Relaxed structures: GdVO4

Films of GdVO4 with (100) faces were cut to different thicknesses. Each has the bulk's composition, and bare surfaces. The in-plane lattice was held at the bulk's, and all atoms relaxed.

The (100) surface of GdVO4 (I41/amd), 3.6 Å film, spin-polarized, relaxed in PBEsol:
12
Lattice="7.1871 0 0 0 6.2926 0 0 0 15.6313" pbc="T T F"
O 3.594 5.15 6.557
O 0 5.862 6.557
O 2.286 1.148 7.816
O 4.902 1.148 7.816
Gd 0 1.437 7.816
Gd 3.594 3.283 7.816
O 1.308 3.572 7.816
O 5.879 3.572 7.816
V 0 4.732 7.816
V 3.594 6.28 7.816
O 3.594 5.15 9.074
O 0 5.862 9.074

The (100) surface of GdVO4 (I41/amd), 3.6 Å film, spin-polarized, relaxed in r2SCAN:
12
Lattice="7.2138 0 0 0 6.3411 0 0 0 15.6313" pbc="T T F"
O 3.607 5.21 6.555
O 0 5.886 6.555
O 2.298 1.155 7.816
O 4.916 1.155 7.816
Gd 0 1.439 7.816
Gd 3.607 3.317 7.816
O 1.309 3.601 7.816
O 5.905 3.601 7.816
V 0 4.763 7.816
V 3.607 6.334 7.816
O 3.607 5.21 9.076
O 0 5.886 9.076

The (100) surface of GdVO4 (I41/amd), 7.2 Å film, spin-polarized, relaxed in PBEsol:
24
Lattice="7.1871 0 0 0 6.2926 0 0 0 19.225" pbc="T T F"
O 3.594 5.134 6.56
O 0 5.878 6.56
O 2.283 1.118 7.695
O 4.905 1.118 7.695
O 1.311 3.601 7.695
O 5.876 3.601 7.695
V 0 4.731 7.756
V 3.594 6.281 7.756
Gd 0 1.552 7.896
Gd 3.594 3.168 7.896
O 3.594 5.215 9.138
O 0 5.797 9.138
O 0 2.069 10.087
O 3.594 2.65 10.087
Gd 0 0.021 11.329
Gd 3.594 4.698 11.329
O 2.283 0.455 11.53
O 4.905 0.455 11.53
V 3.594 1.585 11.469
V 0 3.135 11.469
O 1.311 4.265 11.53
O 5.876 4.265 11.53
O 0 1.988 12.665
O 3.594 2.731 12.665

The (100) surface of GdVO4 (I41/amd), 7.2 Å film, spin-polarized, relaxed in r2SCAN:
24
Lattice="7.2138 0 0 0 6.3411 0 0 0 19.225" pbc="T T F"
O 3.607 5.194 6.552
O 0 5.902 6.552
O 2.295 1.122 7.693
O 4.919 1.122 7.693
O 1.312 3.634 7.693
O 5.902 3.634 7.693
V 0 4.765 7.751
V 3.607 6.332 7.751
Gd 0 1.561 7.889
Gd 3.607 3.195 7.889
O 3.607 5.263 9.133
O 0 5.834 9.133
O 0 2.092 10.092
O 3.607 2.664 10.092
Gd 0 0.024 11.336
Gd 3.607 4.732 11.336
O 2.295 0.464 11.532
O 4.919 0.464 11.532
V 3.607 1.594 11.474
V 0 3.161 11.474
O 1.312 4.292 11.532
O 5.902 4.292 11.532
O 0 2.024 12.673
O 3.607 2.732 12.673

The (100) surface of GdVO4 (I41/amd), 10.8 Å film, spin-polarized, relaxed in PBEsol:
36
Lattice="7.1871 0 0 0 6.2926 0 0 0 22.8188" pbc="T T F"
O 3.594 5.134 6.567
O 0 5.878 6.567
O 2.283 1.127 7.706
O 4.904 1.127 7.706
O 1.31 3.592 7.706
O 5.877 3.592 7.706
V 0 4.725 7.764
V 3.594 6.287 7.764
Gd 0 1.53 7.884
Gd 3.594 3.189 7.884
O 3.594 5.233 9.144
O 0 5.779 9.144
O 0 2.042 10.095
O 3.594 2.678 10.095
O 2.276 0.502 11.409
O 4.911 0.502 11.409
V 3.594 1.582 11.409
V 0 3.137 11.409
O 1.317 4.217 11.409
O 5.87 4.217 11.409
Gd 3.594 4.746 11.409
Gd 0 6.266 11.409
O 0 2.042 12.724
O 3.594 2.678 12.724
O 3.594 5.233 13.675
O 0 5.779 13.675
Gd 0 1.53 14.935
Gd 3.594 3.189 14.935
O 2.283 1.127 15.113
O 4.904 1.127 15.113
O 1.31 3.592 15.113
O 5.877 3.592 15.113
V 0 4.725 15.055
V 3.594 6.287 15.055
O 3.594 5.134 16.252
O 0 5.878 16.252

The (100) surface of GdVO4 (I41/amd), 10.8 Å film, spin-polarized, relaxed in r2SCAN:
36
Lattice="7.2138 0 0 0 6.3411 0 0 0 22.8188" pbc="T T F"
O 3.607 5.194 6.552
O 0 5.903 6.552
O 2.296 1.131 7.696
O 4.918 1.131 7.696
O 1.311 3.625 7.696
O 5.903 3.625 7.696
V 0 4.759 7.752
V 3.607 6.338 7.752
Gd 0 1.539 7.87
Gd 3.607 3.217 7.87
O 3.607 5.281 9.131
O 0 5.816 9.131
O 0 2.065 10.095
O 3.607 2.69 10.095
O 2.29 0.515 11.409
O 4.924 0.515 11.409
V 3.607 1.595 11.409
V 0 3.161 11.409
O 1.317 4.241 11.409
O 5.897 4.241 11.409
Gd 3.607 4.783 11.409
Gd 0 6.314 11.409
O 0 2.065 12.724
O 3.607 2.69 12.724
O 3.607 5.281 13.688
O 0 5.816 13.688
Gd 0 1.539 14.949
Gd 3.607 3.217 14.949
O 2.296 1.131 15.122
O 4.918 1.131 15.122
O 1.311 3.625 15.122
O 5.903 3.625 15.122
V 0 4.759 15.067
V 3.607 6.338 15.067
O 3.607 5.194 16.267
O 0 5.903 16.267
